Relaxed structures: TiNb2Cu

In TiNb2Cu, every Nb atom was replaced by V, Mo or Ta. Each began in the structure of TiNb2Cu, and the atoms and the lattice relaxed within its symmetry.

TiNb2Cu (P4mm), relaxed in PBEsol (VASP):
{"group": "P4mm", "cell": {"a": 3.266, "c": 5.909}, "sites": [["Cu", "1b", 0.5, 0.5, 0.243], ["Nb", "1a", 0, 0, 0.4943], ["Nb", "1b", 0.5, 0.5, 0.7472], ["Ti", "1a", 0, 0, 0.002]]}

TiNb2Cu (P4mm), relaxed in MS-B86bl (VASP):
{"group": "P4mm", "cell": {"a": 3.286, "c": 5.975}, "sites": [["Cu", "1b", 0.5, 0.5, 0.2441], ["Nb", "1a", 0, 0, 0.4946], ["Nb", "1b", 0.5, 0.5, 0.7454], ["Ti", "1a", 0, 0, 0.0025]]}

TiV2Cu (P4mm), relaxed in PBEsol (VASP):
{"group": "P4mm", "cell": {"a": 3.043, "c": 5.804}, "sites": [["Cu", "1b", 0.5, 0.5, 0.254], ["Ti", "1a", 0, 0, 0.9933], ["V", "1a", 0, 0, 0.5095], ["V", "1b", 0.5, 0.5, 0.7297]]}

TiV2Cu (P4mm), relaxed in MS-B86bl (VASP):
{"group": "P4mm", "cell": {"a": 3.071, "c": 5.87}, "sites": [["Cu", "1b", 0.5, 0.5, 0.2554], ["Ti", "1a", 0, 0, 0.9944], ["V", "1a", 0, 0, 0.5082], ["V", "1b", 0.5, 0.5, 0.7284]]}

TiMo2Cu (P4mm), relaxed in PBEsol (VASP):
{"group": "P4mm", "cell": {"a": 3.159, "c": 5.813}, "sites": [["Cu", "1b", 0.5, 0.5, 0.2413], ["Mo", "1a", 0, 0, 0.4992], ["Mo", "1b", 0.5, 0.5, 0.7404], ["Ti", "1a", 0, 0, 0.0056]]}

TiMo2Cu (P4mm), relaxed in MS-B86bl (VASP):
{"group": "P4mm", "cell": {"a": 3.178, "c": 5.861}, "sites": [["Cu", "1b", 0.5, 0.5, 0.2415], ["Mo", "1a", 0, 0, 0.4997], ["Mo", "1b", 0.5, 0.5, 0.7387], ["Ti", "1a", 0, 0, 0.0066]]}

TiTa2Cu (P4mm), relaxed in PBEsol (VASP):
{"group": "P4mm", "cell": {"a": 3.252, "c": 5.992}, "sites": [["Cu", "1b", 0.5, 0.5, 0.2435], ["Ta", "1a", 0, 0, 0.4916], ["Ta", "1b", 0.5, 0.5, 0.7482], ["Ti", "1a", 0, 0, 0.0032]]}

TiTa2Cu (P4mm), relaxed in MS-B86bl (VASP):
{"group": "P4mm", "cell": {"a": 3.263, "c": 6.041}, "sites": [["Cu", "1b", 0.5, 0.5, 0.2447], ["Ta", "1a", 0, 0, 0.493], ["Ta", "1b", 0.5, 0.5, 0.7456], ["Ti", "1a", 0, 0, 0.0032]]}

TiV2Cu (P4mm), held on the lattice of TiNb2Cu, relaxed in r2SCAN (VASP):
{"group": "P4mm", "cell": {"a": 3.29, "c": 5.981}, "sites": [["Cu", "1b", 0.5, 0.5, 0.252], ["Ti", "1a", 0, 0, 0.9929], ["V", "1a", 0, 0, 0.5185], ["V", "1b", 0.5, 0.5, 0.7232]]}

TiV2Cu (P4mm), held on the lattice of TiNb2Cu, relaxed in PBEsol (VASP):
{"group": "P4mm", "cell": {"a": 3.266, "c": 5.909}, "sites": [["Cu", "1b", 0.5, 0.5, 0.2523], ["Ti", "1a", 0, 0, 0.992], ["V", "1a", 0, 0, 0.5171], ["V", "1b", 0.5, 0.5, 0.7251]]}

TiV2Cu (P4mm), held on the lattice of TiNb2Cu, relaxed in MS-B86bl (VASP):
{"group": "P4mm", "cell": {"a": 3.286, "c": 5.976}, "sites": [["Cu", "1b", 0.5, 0.5, 0.2542], ["Ti", "1a", 0, 0, 0.9928], ["V", "1a", 0, 0, 0.5163], ["V", "1b", 0.5, 0.5, 0.7232]]}
